HfCoPt2 (P4/mmm)

The starting structure is a calculated one from the Alexandria database (agm002206252).

How was it computed?
VASP relaxed the cell in PBEsol, with PBE PAW potentials (Co, Hf_pv, Pt), a 450 eV cutoff, Gaussian smearing of 0.1 eV. That geometry also served for r2SCAN (VASP). A copy was also relaxed with the machine-learned potential PET-OMat-S and TM (VASP).

Computing times, on virtual CPUs of a shared Intel Xeon server
Method | k-points | One run
PBEsol (VASP) | 11×11×10 | not given
r2SCAN (VASP) | 11×11×10 | not given
TM (VASP) | 11×11×10 | not given
PET-OMat-S | n/a | under 1 s on 1 CPU
PBEsol+DMFT (w2dynamics) | 10×10×10 | 4.6 min on 8 CPUs
One run is the wall time to compute the 4-atom cell from scratch, at fixed geometry with those k-points, plus any analysis of its bands, orbitals and charges, which differs between methods. DMFT's k-points and times are for primitive cells, which can have fewer atoms, and one run covers its bands and all the iterations of its loop.

TM is Tao and Mo's meta-GGA, which comes from an expansion of the density matrix. The density of states is a broadened average over interpolated bands, and can be 20% or more from the value at the Fermi level itself. Bulk HfCoPt2 was computed with parallel spins. At its relaxed geometry under PBEsol, the lower of two antiparallel starts ends about 20 meV per magnetic atom higher, and no other order was tried.

Where are the atoms?
Tetragonal, P4/mmm (No. 123), with a = 3.863 Å, c = 3.922 Å
Co 1c (1/2, 1/2, 0)
Hf 1a (0, 0, 0)
Pt 2e (0, 1/2, 1/2)

What is known of its stability?
At 0 K, PBEsol finds no imaginary vibration at the zone centre.

What does the calculation predict?
Method | Formation energy (eV/atom) | Bulk modulus (GPa) | Density of states within 0.4 eV of E_F (states/eV per atom) | Shear modulus (GPa)
PBEsol | −0.862 | 244 | 0.61 | 130
PET-OMat-S | −0.843 | 220 | n/a | 113
r2SCAN | n/a | n/a | 0.35 | n/a
TM | −0.832 | n/a | 0.39 | n/a